Relaxed structures from a DFT study of B on In's site in InN (P63mc)

They can include metastable forms and reference structures, such as a clean host or a free molecule. Learned potentials proposed many of the starting structures, and made any amorphous part.

A periodic cell (BIn69N70, charge +4), relaxed in r2SCAN:
140
Lattice="10.6423 6.1444 -5.7219 3.5474 12.2887 5.7219 12.4161 -3.0722 5.7219" pbc="T T T"
N 10.942 8.052 -3.805
N 8.905 5.191 -3.596
N 12.456 5.078 -3.538
In 7.104 4.113 -2.901
In 10.634 4.103 -2.845
In 8.706 7.14 -2.804
In 12.635 7.043 -2.75
N 7.087 4.117 -0.73
N 10.641 4.113 -0.693
N 14.202 4.09 -0.68
N 17.771 4.115 -0.705
N 8.879 7.186 -0.698
N 12.429 7.157 -0.652
N 15.951 7.169 -0.688
N 10.641 10.221 -0.708
N 14.184 10.248 -0.692
N 12.417 13.317 -0.731
In 14.196 2.04 0.002
In 7.127 2.07 -0.032
In 10.64 2.057 -0.018
In 5.315 5.139 -0.023
In 8.865 5.118 0.006
In 12.425 5.095 0.035
In 15.972 5.123 0.003
In 19.486 5.2 -0.039
In 7.08 8.201 0.01
In 10.655 8.188 0.022
In 14.202 8.211 0.03
In 17.695 8.232 0.009
In 8.871 11.282 -0.005
In 12.418 11.278 -0.004
In 15.955 11.29 0.002
In 14.169 14.347 -0.029
In 3.738 2.134 0.077
N 7.094 2.075 2.129
N 1.737 5.057 2.132
N 5.296 5.12 2.142
N 19.498 5.151 2.125
N 21.262 8.19 2.128
N 17.749 14.326 2.143
N 10.662 14.365 2.137
N 14.186 14.372 2.137
N 5.336 -1.025 2.17
N 3.602 2.041 2.18
N 14.166 2.017 2.191
N 10.638 2.052 2.159
N 17.74 2.06 2.155
N 8.858 5.124 2.163
N 12.412 5.113 2.188
N 15.939 5.112 2.171
N 7.095 8.19 2.168
N 10.645 8.191 2.17
N 14.18 8.196 2.181
N 17.711 8.199 2.181
N 8.881 11.269 2.155
N 12.408 11.276 2.153
N 15.955 11.277 2.176
N 19.504 11.257 2.167
In 8.853 1.048 2.828
In 12.382 0.996 2.8
In 15.97 1.031 2.826
In 17.707 4.105 2.843
In 5.316 7.168 2.848
In 7.121 10.236 2.836
In 14.176 10.245 2.843
In 21.287 10.263 2.834
In 8.907 13.313 2.821
In 12.426 13.322 2.834
In 15.958 13.336 2.829
In 19.523 13.311 2.84
In 5.395 1.006 2.881
In 3.546 4.108 2.879
In 7.079 4.112 2.853
In 10.631 4.101 2.853
In 14.172 4.074 2.866
In 8.873 7.167 2.858
In 12.415 7.164 2.869
In 15.938 7.159 2.861
In 19.483 7.191 2.853
In 23.008 7.29 2.901
In 10.651 10.237 2.856
In 17.726 10.249 2.862
In 17.8 16.334 2.885
N 10.86 -1.688 5.008
N 12.222 0.659 5.014
N 15.916 0.995 5.004
N 8.805 1.069 4.995
N 14.138 3.966 5.041
N 7.076 4.121 5.02
N 10.648 4.066 5.024
N 17.732 4.1 5.008
N 12.425 7.148 5.037
N 15.933 7.12 5.036
N 5.312 7.198 5.017
N 8.884 7.161 5.022
N 19.53 7.165 5.014
N 10.647 10.232 5.023
N 14.173 10.233 5.014
N 3.549 10.308 4.998
N 7.115 10.263 5.009
N 21.337 10.257 5.006
N 8.873 13.296 4.997
N 12.42 13.316 5.004
N 15.965 13.341 5.002
N 19.533 13.335 5.019
N 23.146 13.42 5.031
N 17.752 10.228 5.065
B 11.884 -0.712 5.378
In 15.938 11.286 5.607
In 19.561 11.283 5.645
In 14.088 1.904 5.696
In 10.568 2.039 5.688
In 8.864 5.112 5.713
In 12.414 5.103 5.714
In 15.919 5.059 5.704
In 17.723 8.136 5.65
In 7.114 8.168 5.701
In 10.656 8.183 5.718
In 14.183 8.194 5.718
In 8.899 11.255 5.729
In 12.411 11.271 5.702
In 23.099 11.328 5.687
In 21.31 14.359 5.704
In 24.906 14.505 5.687
In 5.339 11.073 5.8
N 12.84 -1.28 6.415
N 15.97 11.269 7.805
N 12.424 5.128 7.885
N 15.952 5.108 7.874
N 10.654 8.189 7.887
N 14.202 8.235 7.91
N 17.746 8.156 7.865
N 12.419 11.285 7.881
N 19.551 11.273 7.861
In 17.754 10.233 8.147
In 14.185 4.082 8.546
In 15.953 7.158 8.541
In 14.204 10.291 8.514
In 12.431 7.182 8.574
In 10.662 10.232 8.565

A periodic cell (BIn69N70, charge +1, atomic moments summing to 0.7 μB), relaxed in r2SCAN:
140
Lattice="10.6423 6.1444 -5.7219 3.5474 12.2887 5.7219 12.4161 -3.0722 5.7219" pbc="T T T"
N 10.764 8.262 -4.06
N 8.876 5.121 -3.59
N 12.384 5.125 -3.567
In 8.937 7.208 -3.067
In 12.398 7.188 -2.962
In 7.085 4.102 -2.888
In 10.628 4.071 -2.869
N 8.898 7.184 -0.859
N 21 3.93 -0.815
N 12.387 7.171 -0.786
N 10.631 10.213 -0.785
N 7.094 4.097 -0.722
N 10.628 4.06 -0.702
N 14.157 4.067 -0.702
N 17.684 4.071 -0.723
N 15.954 7.153 -0.714
N 14.188 10.238 -0.708
N 12.399 13.31 -0.714
In 8.871 5.142 -0.067
In 7.114 8.183 -0.066
In 7.06 2.047 -0.034
In 10.63 2.015 0.016
In 14.141 2.019 0.011
In 3.508 2.084 -0.005
In 5.329 5.125 -0.023
In 12.39 5.122 -0.043
In 15.921 5.106 -0.018
In 19.416 5.138 -0.023
In 10.631 8.185 -0.033
In 14.17 8.181 -0.046
In 17.727 8.19 -0.03
In 8.856 11.24 -0.042
In 12.397 11.253 -0.045
In 15.969 11.268 -0.027
In 14.183 14.329 -0.03
N 5.285 -1.032 2.147
N 7.084 2.041 2.137
N 17.725 2.04 2.136
N 5.325 5.123 2.144
N 8.877 5.112 2.118
N 12.397 5.102 2.131
N 19.514 5.126 2.133
N 7.092 8.204 2.118
N 10.62 8.179 2.131
N 14.162 8.169 2.13
N 17.714 8.176 2.139
N 19.494 11.242 2.144
N 8.843 11.257 2.133
N 12.382 11.253 2.13
N 15.941 11.253 2.144
N 14.164 14.326 2.139
N 17.709 14.334 2.143
N 10.676 1.984 2.213
N 14.133 1.996 2.202
N 3.552 2.057 2.151
N 1.783 5.119 2.152
N 15.946 5.094 2.157
N 21.272 8.161 2.158
N 10.611 14.335 2.158
In 5.315 1.013 2.838
In 8.848 1.002 2.825
In 15.957 1.02 2.839
In 7.098 4.093 2.823
In 10.636 4.057 2.839
In 14.162 4.067 2.833
In 17.737 4.084 2.833
In 12.39 7.147 2.83
In 23.065 7.142 2.762
In 5.319 7.174 2.823
In 8.848 7.157 2.839
In 15.941 7.152 2.835
In 10.611 10.228 2.83
In 14.16 10.224 2.816
In 17.714 10.225 2.834
In 21.26 10.218 2.845
In 7.057 10.256 2.839
In 8.83 13.303 2.834
In 12.391 13.301 2.836
In 15.938 13.302 2.834
In 19.469 13.289 2.847
In 17.706 16.376 2.843
In 3.559 4.103 2.85
In 19.48 7.168 2.853
In 12.414 0.906 2.961
N 8.865 1.01 4.996
N 15.978 1.031 5.004
N 10.659 3.969 5.018
N 14.158 4.032 5.009
N 7.093 4.085 4.994
N 17.738 4.093 5
N 8.832 7.146 5.01
N 12.375 7.126 5.002
N 15.945 7.146 5.013
N 5.311 7.17 4.993
N 19.473 7.172 5.02
N 3.535 10.242 4.996
N 10.587 10.224 5.002
N 14.146 10.214 4.992
N 17.702 10.224 5.004
N 21.244 10.224 5.02
N 6.993 10.317 5.019
N 8.798 13.316 5.009
N 12.388 13.306 5.014
N 15.932 13.29 5.004
N 19.464 13.284 5.028
N 23.012 13.275 4.998
N 13.848 -1.735 5.22
N 12.516 0.571 5.22
In 10.685 1.894 5.727
In 14.202 1.997 5.718
In 8.882 5.075 5.694
In 12.392 5.077 5.701
In 15.945 5.091 5.687
In 7.062 8.227 5.694
In 10.608 8.172 5.699
In 14.153 8.161 5.676
In 17.702 8.198 5.738
In 12.37 11.248 5.676
In 15.924 11.242 5.678
In 19.461 11.236 5.734
In 23.025 11.233 5.705
In 8.819 11.265 5.701
In 5.208 11.381 5.725
In 24.8 14.244 5.699
In 21.246 14.313 5.688
B 12.896 -0.744 5.915
N 14.15 8.156 7.846
N 12.364 11.249 7.846
N 15.899 11.228 7.845
N 12.391 5.092 7.869
N 15.951 5.114 7.859
N 10.602 8.169 7.871
N 17.697 8.254 7.935
N 19.438 11.242 7.924
In 12.377 7.141 8.547
In 15.934 7.161 8.546
In 10.601 10.22 8.548
In 14.137 10.211 8.492
In 14.177 4.096 8.561
In 17.633 10.299 8.683

A periodic cell (BIn69N70, charge +3, atomic moments summing to 0.7 μB), relaxed in r2SCAN:
140
Lattice="10.6423 6.1444 -5.7219 3.5474 12.2887 5.7219 12.4161 -3.0722 5.7219" pbc="T T T"
N 10.826 8.116 -3.685
N 12.44 5.121 -3.596
N 8.889 5.185 -3.588
In 7.091 4.101 -2.887
In 10.657 4.12 -2.868
In 8.64 7.103 -2.753
In 12.639 7.039 -2.726
N 7.081 4.116 -0.719
N 10.638 4.111 -0.702
N 14.185 4.093 -0.697
N 17.754 4.111 -0.693
N 8.86 7.188 -0.664
N 15.93 7.177 -0.712
N 10.641 10.246 -0.667
N 14.174 10.245 -0.707
N 12.437 13.344 -0.704
N 12.414 7.166 -0.633
In 3.483 1.933 -0.059
In 14.19 2.044 0.005
In 7.086 2.066 -0.022
In 10.638 2.053 -0.015
In 5.274 5.084 -0.017
In 8.86 5.106 0.016
In 12.414 5.096 0.04
In 15.95 5.133 -0.009
In 19.46 5.199 -0.021
In 7.046 8.2 0.03
In 10.642 8.201 0.036
In 14.195 8.22 0.042
In 17.678 8.229 -0.001
In 8.851 11.292 0.025
In 12.437 11.301 0.019
In 15.941 11.294 -0.002
In 14.2 14.402 -0.008
N 23.312 4.95 0.829
N 3.55 2.032 2.114
N 7.086 2.075 2.143
N 1.732 5.078 2.142
N 5.284 5.116 2.149
N 19.477 5.149 2.148
N 10.66 14.359 2.149
N 5.329 -1.025 2.168
N 10.638 2.047 2.167
N 14.163 2.021 2.198
N 17.727 2.052 2.171
N 8.857 5.121 2.174
N 12.405 5.117 2.196
N 15.923 5.118 2.167
N 7.084 8.182 2.182
N 10.64 8.192 2.185
N 14.175 8.201 2.197
N 17.703 8.193 2.168
N 21.244 8.201 2.153
N 8.879 11.263 2.177
N 12.417 11.278 2.177
N 15.946 11.276 2.17
N 19.497 11.266 2.163
N 17.735 14.324 2.166
N 14.188 14.375 2.16
In 5.352 1.023 2.84
In 8.845 1.049 2.835
In 12.385 0.98 2.802
In 15.957 1.009 2.844
In 17.719 10.247 2.847
In 8.902 13.311 2.844
In 17.765 16.352 2.849
In 3.536 4.075 2.852
In 7.07 4.114 2.856
In 10.629 4.096 2.863
In 14.163 4.074 2.877
In 17.677 4.095 2.858
In 5.306 7.161 2.861
In 8.864 7.168 2.872
In 12.41 7.167 2.887
In 15.938 7.164 2.88
In 19.464 7.195 2.884
In 7.114 10.228 2.865
In 10.652 10.242 2.873
In 14.185 10.249 2.881
In 21.267 10.284 2.864
In 12.426 13.329 2.855
In 15.952 13.323 2.858
In 19.507 13.311 2.864
In 23.004 7.372 2.959
N 10.838 -1.678 5.022
N 12.202 0.67 5.027
N 15.895 0.927 5.023
N 8.8 1.066 5.008
N 7.069 4.122 5.024
N 10.642 4.071 5.034
N 17.712 4.069 5.023
N 5.305 7.197 5.026
N 8.871 7.169 5.036
N 19.511 7.168 5.04
N 7.109 10.249 5.034
N 10.663 10.23 5.04
N 17.757 10.221 5.018
N 21.321 10.267 5.031
N 3.594 10.352 5.027
N 8.869 13.302 5.015
N 12.409 13.324 5.026
N 15.964 13.312 5.038
N 19.524 13.318 5.043
N 23.139 13.425 5.048
N 14.134 3.969 5.054
N 12.424 7.149 5.057
N 15.944 7.126 5.054
N 14.202 10.242 5.056
B 11.819 -0.673 5.399
In 14.107 1.903 5.704
In 10.551 2.054 5.71
In 8.853 5.123 5.715
In 12.407 5.103 5.735
In 15.916 5.064 5.719
In 7.091 8.192 5.72
In 10.646 8.184 5.733
In 14.188 8.193 5.739
In 17.719 8.179 5.716
In 8.895 11.254 5.719
In 12.422 11.276 5.717
In 15.994 11.255 5.692
In 19.519 11.261 5.707
In 23.094 11.33 5.701
In 5.387 11.374 5.674
In 21.294 14.353 5.721
In 24.914 14.489 5.693
N 12.416 5.131 7.907
N 15.951 5.12 7.889
N 10.643 8.189 7.905
N 14.2 8.231 7.93
N 17.752 8.182 7.897
N 16.035 11.23 7.882
N 12.422 11.282 7.9
N 19.53 11.251 7.889
In 14.218 10.294 8.52
In 14.189 4.102 8.573
In 12.426 7.191 8.59
In 15.969 7.172 8.57
In 10.65 10.237 8.572
In 17.789 10.212 8.586

A periodic cell (BIn35N36), relaxed in r2SCAN:
72
Lattice="10.6423 0 0 5.3212 9.2165 0 0 0 11.4437" pbc="T T T"
B 10.625 2.036 0.031
In 5.314 5.11 0.002
In 10.636 8.181 0.004
N 10.63 2.032 1.674
N 3.534 2.034 2.157
N 7.085 2.033 2.157
N 5.308 5.102 2.18
N 8.852 5.098 2.154
N 12.405 5.098 2.158
N 7.078 8.173 2.154
N 10.629 8.174 2.177
N 14.18 8.174 2.157
In 1.702 1.04 2.719
In 8.915 1.04 2.722
In 10.628 4.011 2.722
In 5.308 1.01 2.851
In 3.531 4.076 2.869
In 7.086 4.076 2.868
In 8.85 7.147 2.85
In 12.407 7.148 2.852
In 5.309 7.155 2.866
N 1.744 1.025 4.92
N 8.882 1.024 4.923
N 10.635 4.059 4.922
N 5.314 1.022 5.037
N 3.531 4.079 5.048
N 7.098 4.078 5.047
N 5.314 7.169 5.045
N 8.853 7.152 5.036
N 12.418 7.152 5.038
In 3.51 2.018 5.716
In 7.118 2.018 5.718
In 10.634 2.036 5.688
In 5.314 5.11 5.709
In 8.893 5.092 5.718
In 12.377 5.093 5.716
In 7.089 8.217 5.715
In 10.634 8.181 5.716
In 14.182 8.217 5.718
N 10.628 2.028 7.827
N 3.496 2.004 7.917
N 7.122 2.003 7.92
N 5.308 5.103 7.878
N 8.896 5.08 7.918
N 12.362 5.081 7.917
N 7.083 8.222 7.916
N 10.629 8.174 7.893
N 14.173 8.222 7.919
In 5.307 1.006 8.585
In 3.532 4.077 8.562
In 7.083 4.076 8.565
In 8.852 7.149 8.583
In 12.403 7.149 8.584
In 5.308 7.154 8.565
In 1.685 1.05 8.693
In 8.93 1.049 8.697
In 10.629 3.989 8.692
N 3.546 4.089 10.729
N 7.083 4.09 10.732
N 5.316 7.151 10.733
N 5.313 1.036 10.77
N 8.842 7.146 10.77
N 12.429 7.143 10.77
N 1.378 1.249 10.914
N 9.246 1.238 10.921
N 10.643 3.626 10.915
In 3.443 2.059 11.438
In 7.18 2.058 11.439
In 8.892 5.02 11.437
In 12.379 5.013 11.439
In 7.025 8.256 11.436
In 14.245 8.252 11.439

A periodic cell (BIn35N36, charge +4), relaxed in HSE06:
72
Lattice="10.6423 0 0 5.3212 9.2165 0 0 0 11.4437" pbc="T T T"
In 3.832 2.178 0.086
In 7.127 7.902 0.09
N 11.091 1.775 0.675
N 10.971 1.894 1.891
N 7.107 2.077 2.1
N 5.289 5.134 2.13
N 8.846 5.095 2.097
N 12.393 5.073 2.109
N 14.215 8.225 2.106
N 3.623 2.036 2.169
N 7.141 8.128 2.177
N 10.677 8.171 2.15
In 7.062 4.115 2.848
In 12.445 7.139 2.824
In 1.999 0.889 2.938
In 5.389 0.986 2.86
In 8.701 0.957 2.89
In 3.539 4.107 2.871
In 10.604 4.215 2.859
In 8.938 7.118 2.86
In 5.307 7.162 2.87
N 5.378 1.005 5.008
N 8.884 1.022 4.987
N 3.549 4.101 5.017
N 7.095 4.101 5.001
N 10.652 4.089 4.973
N 8.918 7.136 5.008
N 5.322 7.17 5.016
N 12.456 7.151 4.992
N 1.834 0.993 5.068
In 10.656 2.049 5.603
In 3.641 2.068 5.669
In 7.114 2.071 5.717
In 5.324 5.122 5.701
In 8.868 5.099 5.712
In 12.423 5.119 5.72
In 7.129 8.107 5.666
In 10.685 8.173 5.701
In 14.2 8.185 5.728
N 10.658 2.038 7.777
N 3.589 2.043 7.87
N 7.107 2.058 7.882
N 5.293 5.131 7.867
N 8.862 5.099 7.878
N 12.382 5.1 7.904
N 7.117 8.149 7.867
N 10.662 8.177 7.87
N 14.19 8.226 7.91
In 1.797 1.005 8.105
In 5.357 0.996 8.538
In 8.896 1.069 8.513
In 10.613 4.048 8.516
In 3.534 4.096 8.53
In 7.062 4.112 8.54
In 8.907 7.146 8.538
In 5.315 7.171 8.533
In 12.425 7.16 8.571
N 5.389 1.002 10.723
N 9.105 1.374 10.719
N 10.469 3.733 10.727
N 3.497 4.072 10.709
N 7.012 4.15 10.711
N 8.921 7.136 10.723
N 5.325 7.23 10.711
N 12.468 7.145 10.753
B 10.13 2.357 11.093
In 7.138 2.129 11.388
In 12.355 5.032 11.404
In 8.821 5.061 11.388
In 5.253 5.166 11.413
In 10.694 8.168 11.44
In 14.243 8.3 11.398

A periodic cell (BIn35N36, charge +3, net moment 1 μB), relaxed in HSE06:
72
Lattice="10.6423 0 0 5.3212 9.2165 0 0 0 11.4437" pbc="T T T"
N 10.884 1.897 0.805
N 10.835 1.984 1.984
N 3.577 2.035 2.079
N 7.104 2.073 2.107
N 5.299 5.133 2.125
N 8.85 5.102 2.105
N 12.401 5.078 2.101
N 7.122 8.173 2.073
N 10.676 8.173 2.133
N 14.216 8.221 2.099
In 5.336 1.01 2.808
In 3.555 4.074 2.83
In 7.064 4.115 2.844
In 12.446 7.144 2.809
In 5.345 7.17 2.826
In 8.889 7.159 2.807
In 2.054 0.859 2.937
In 8.591 0.886 2.972
In 10.615 4.374 2.957
N 1.83 0.995 5.021
N 5.36 1.015 4.972
N 8.89 1.024 5.036
N 3.553 4.083 4.993
N 7.098 4.101 4.997
N 10.657 4.085 5.032
N 12.46 7.15 4.98
N 5.341 7.178 4.989
N 8.903 7.15 4.971
In 10.7 2.022 5.666
In 3.609 2.05 5.708
In 7.091 2.075 5.72
In 5.321 5.127 5.687
In 8.854 5.122 5.717
In 12.454 5.118 5.734
In 7.129 8.145 5.707
In 10.678 8.18 5.675
In 14.219 8.166 5.736
N 10.732 1.993 7.828
N 10.679 8.169 7.843
N 3.593 2.026 7.869
N 7.121 2.055 7.874
N 5.305 5.126 7.857
N 8.874 5.091 7.869
N 12.404 5.092 7.908
N 7.136 8.155 7.866
N 14.208 8.212 7.91
In 1.85 0.973 8.521
In 5.367 0.988 8.539
In 8.918 1.065 8.491
In 10.628 4.029 8.492
In 3.556 4.074 8.548
In 7.074 4.107 8.543
In 8.921 7.142 8.542
In 5.344 7.166 8.551
In 12.436 7.154 8.565
N 5.397 0.99 10.712
N 9.082 1.375 10.693
N 10.454 3.74 10.695
N 3.517 4.016 10.723
N 7.03 4.14 10.71
N 8.942 7.124 10.714
N 12.49 7.133 10.745
N 5.379 7.244 10.726
B 10.048 2.399 11.05
In 3.541 1.934 11.339
In 7.196 8.269 11.337
In 7.082 2.12 11.382
In 12.402 5.029 11.388
In 8.806 5.105 11.385
In 5.273 5.155 11.404
In 10.702 8.162 11.409
In 14.269 8.265 11.386

A periodic cell (BIn35N36, charge +2), relaxed in HSE06:
72
Lattice="10.6423 0 0 5.3212 9.2165 0 0 0 11.4437" pbc="T T T"
N 10.893 1.86 0.811
N 3.58 2.022 2.071
N 10.831 1.968 2.051
N 7.1 2.08 2.113
N 5.285 5.138 2.126
N 8.841 5.102 2.111
N 12.379 5.067 2.114
N 7.134 8.171 2.064
N 10.679 8.171 2.136
N 14.212 8.238 2.11
In 5.344 1.006 2.81
In 3.54 4.063 2.817
In 7.054 4.122 2.842
In 12.447 7.139 2.808
In 5.346 7.185 2.812
In 8.897 7.152 2.807
In 1.969 0.901 2.903
In 8.707 0.974 2.914
In 10.589 4.21 2.894
N 1.846 0.988 5.016
N 5.372 1.01 4.977
N 8.915 1.031 5.018
N 3.558 4.074 4.988
N 7.103 4.1 4.999
N 10.662 4.062 5.014
N 8.912 7.144 4.975
N 12.47 7.144 4.981
N 5.351 7.181 4.983
In 3.611 2.036 5.71
In 10.725 2.011 5.7
In 7.114 2.064 5.705
In 5.322 5.128 5.675
In 8.876 5.108 5.701
In 12.445 5.106 5.711
In 7.142 8.151 5.708
In 10.688 8.173 5.669
In 14.224 8.178 5.715
N 5.306 5.127 7.85
N 10.689 8.162 7.84
N 3.604 2.019 7.872
N 7.141 2.05 7.869
N 10.762 1.974 7.863
N 8.888 5.077 7.866
N 12.401 5.084 7.899
N 7.146 8.149 7.868
N 14.211 8.218 7.901
In 5.383 0.985 8.534
In 8.935 1.067 8.52
In 10.634 4.011 8.519
In 3.557 4.069 8.542
In 7.078 4.106 8.532
In 8.931 7.13 8.539
In 5.348 7.169 8.546
In 1.879 0.955 8.614
In 12.448 7.146 8.566
N 5.405 0.987 10.708
N 9.075 1.379 10.729
N 10.454 3.736 10.729
N 3.503 4.019 10.719
N 7.012 4.151 10.701
N 8.945 7.12 10.712
N 12.494 7.128 10.75
N 5.368 7.255 10.722
B 10.068 2.39 11.151
In 3.539 1.936 11.336
In 7.189 8.275 11.333
In 7.075 2.132 11.392
In 12.363 5.007 11.399
In 8.792 5.105 11.395
In 5.251 5.168 11.404
In 10.706 8.159 11.413
In 14.267 8.31 11.393

A periodic cell (BIn35N36, charge +1, net moment 1 μB), relaxed in HSE06:
72
Lattice="10.6423 0 0 5.3212 9.2165 0 0 0 11.4437" pbc="T T T"
B 11.165 2.337 0.18
N 10.808 2.127 1.651
N 3.598 2.064 2.137
N 7.13 2.056 2.112
N 5.363 5.127 2.131
N 8.906 5.112 2.134
N 12.472 5.128 2.135
N 7.122 8.201 2.134
N 10.662 8.185 2.134
N 14.229 8.191 2.111
In 8.96 1.058 2.641
In 1.802 1.046 2.741
In 10.691 4.083 2.742
In 5.352 1.012 2.829
In 3.595 4.106 2.849
In 7.13 4.101 2.837
In 5.358 7.169 2.836
In 8.887 7.162 2.834
In 12.436 7.174 2.829
N 1.778 1.035 4.92
N 8.913 1.034 4.851
N 10.668 4.069 4.921
N 5.326 1.017 4.994
N 3.575 4.095 5.017
N 7.133 4.103 5.001
N 5.36 7.174 5.001
N 8.876 7.156 5.015
N 12.426 7.151 4.993
In 7.122 2.037 5.621
In 10.656 2.04 5.649
In 14.207 8.198 5.619
In 3.543 2.04 5.689
In 5.354 5.123 5.689
In 8.922 5.101 5.704
In 12.421 5.097 5.688
In 7.118 8.224 5.704
In 10.655 8.184 5.688
N 7.06 2.026 7.799
N 10.591 2.001 7.816
N 14.169 8.145 7.796
N 3.488 2.027 7.882
N 5.344 5.115 7.857
N 8.93 5.07 7.915
N 12.384 5.053 7.882
N 7.098 8.243 7.914
N 10.628 8.166 7.86
In 8.822 0.978 8.448
In 5.286 1.003 8.518
In 3.567 4.09 8.534
In 7.111 4.066 8.52
In 12.396 7.122 8.518
In 5.318 7.17 8.52
In 8.859 7.145 8.57
In 1.692 1.079 8.651
In 10.665 3.972 8.651
N 8.512 0.801 10.576
N 5.228 0.997 10.703
N 3.61 4.115 10.705
N 7.133 4.077 10.696
N 12.36 7.077 10.701
N 5.336 7.185 10.696
N 8.829 7.13 10.751
N 1.469 1.341 10.92
N 10.778 3.648 10.919
In 3.523 2.098 11.428
In 6.987 2.065 11.406
In 8.922 5.013 11.435
In 5.382 5.139 11.403
In 12.461 5.051 11.427
In 14.161 8.065 11.405
In 10.615 8.161 11.41
In 7.04 8.269 11.435

A periodic cell (BIn35N36), relaxed in HSE06:
72
Lattice="10.6423 0 0 5.3212 9.2165 0 0 0 11.4437" pbc="T T T"
B 11.129 2.317 0.167
N 10.812 2.13 1.668
N 3.601 2.064 2.141
N 7.123 2.054 2.099
N 5.362 5.125 2.132
N 8.904 5.108 2.13
N 12.474 5.129 2.141
N 7.117 8.202 2.128
N 10.657 8.182 2.131
N 14.224 8.185 2.1
In 8.959 1.058 2.594
In 1.8 1.05 2.736
In 10.694 4.081 2.738
In 5.362 1.014 2.818
In 3.595 4.104 2.849
In 7.127 4.086 2.824
In 5.344 7.172 2.824
In 8.883 7.16 2.824
In 12.443 7.18 2.818
N 8.916 1.034 4.825
N 1.774 1.034 4.92
N 10.666 4.064 4.921
N 5.328 1.015 4.991
N 3.573 4.094 5.019
N 7.132 4.096 4.996
N 5.354 7.175 4.995
N 8.871 7.152 5.01
N 12.427 7.152 4.991
In 7.136 2.026 5.63
In 14.205 8.214 5.629
In 3.543 2.035 5.688
In 10.642 2.03 5.662
In 5.356 5.124 5.685
In 8.918 5.095 5.703
In 12.417 5.098 5.689
In 7.112 8.222 5.702
In 10.653 8.182 5.685
N 7.062 2.02 7.799
N 10.58 1.994 7.819
N 14.164 8.152 7.799
N 3.484 2.023 7.879
N 5.339 5.114 7.852
N 8.925 5.069 7.913
N 12.378 5.053 7.88
N 7.093 8.241 7.912
N 10.622 8.164 7.856
In 5.289 1.003 8.529
In 3.561 4.087 8.534
In 7.104 4.056 8.526
In 12.396 7.127 8.528
In 5.305 7.171 8.527
In 8.81 0.974 8.586
In 8.854 7.144 8.574
In 1.679 1.082 8.658
In 10.659 3.96 8.657
N 8.719 0.921 10.677
N 5.21 0.994 10.703
N 3.607 4.114 10.704
N 7.122 4.064 10.698
N 12.35 7.064 10.703
N 5.321 7.183 10.699
N 8.819 7.123 10.754
N 1.48 1.341 10.924
N 10.781 3.659 10.924
In 7.069 1.994 11.357
In 3.522 2.095 11.426
In 8.914 4.995 11.426
In 5.379 5.138 11.397
In 12.459 5.053 11.426
In 10.616 8.161 11.398
In 14.146 8.174 11.359
In 7.023 8.273 11.424

A periodic cell (BIn35N36), relaxed in HSE06:
72
Lattice="10.6423 0 0 5.3212 9.2165 0 0 0 11.4437" pbc="T T T"
B 10.64 2.05 0.021
N 10.643 2.046 1.687
N 3.548 2.051 2.15
N 8.867 5.114 2.147
N 12.421 5.113 2.15
N 7.093 8.188 2.147
N 14.196 8.188 2.15
N 7.098 2.05 2.15
N 5.324 5.118 2.169
N 10.644 8.19 2.17
In 1.721 1.053 2.71
In 8.924 1.052 2.714
In 10.643 4.03 2.713
In 5.322 1.026 2.847
In 8.867 7.164 2.845
In 12.421 7.163 2.847
In 3.548 4.094 2.863
In 7.099 4.094 2.863
In 5.324 7.168 2.861
N 1.763 1.038 4.916
N 8.895 1.037 4.919
N 10.65 4.076 4.917
N 5.33 1.035 5.031
N 3.548 4.094 5.038
N 7.112 4.095 5.038
N 5.33 7.181 5.037
N 8.871 7.167 5.03
N 12.432 7.167 5.031
In 3.527 2.034 5.711
In 7.132 2.035 5.712
In 10.651 2.051 5.669
In 5.33 5.124 5.712
In 8.907 5.108 5.711
In 12.395 5.107 5.711
In 7.105 8.229 5.71
In 10.651 8.196 5.716
In 14.198 8.229 5.711
N 10.645 2.044 7.814
N 3.514 2.023 7.912
N 7.135 2.022 7.913
N 5.324 5.118 7.881
N 8.91 5.097 7.911
N 12.381 5.098 7.912
N 7.099 8.234 7.909
N 10.645 8.19 7.891
N 14.19 8.234 7.912
In 5.323 1.024 8.585
In 3.544 4.091 8.56
In 7.103 4.091 8.561
In 5.324 7.174 8.561
In 8.868 7.165 8.583
In 12.42 7.165 8.585
In 1.701 1.065 8.676
In 8.945 1.065 8.677
In 10.645 4.005 8.675
N 3.561 4.103 10.729
N 7.101 4.104 10.73
N 5.333 7.168 10.73
N 5.33 1.049 10.766
N 8.861 7.162 10.766
N 12.444 7.16 10.766
N 9.242 1.242 10.899
N 1.414 1.251 10.894
N 10.658 3.664 10.894
In 3.459 2.073 11.431
In 7.196 2.073 11.433
In 8.91 5.035 11.43
In 12.394 5.029 11.432
In 5.331 5.126 11.436
In 10.653 8.197 11.44
In 7.043 8.271 11.429
In 14.262 8.267 11.432
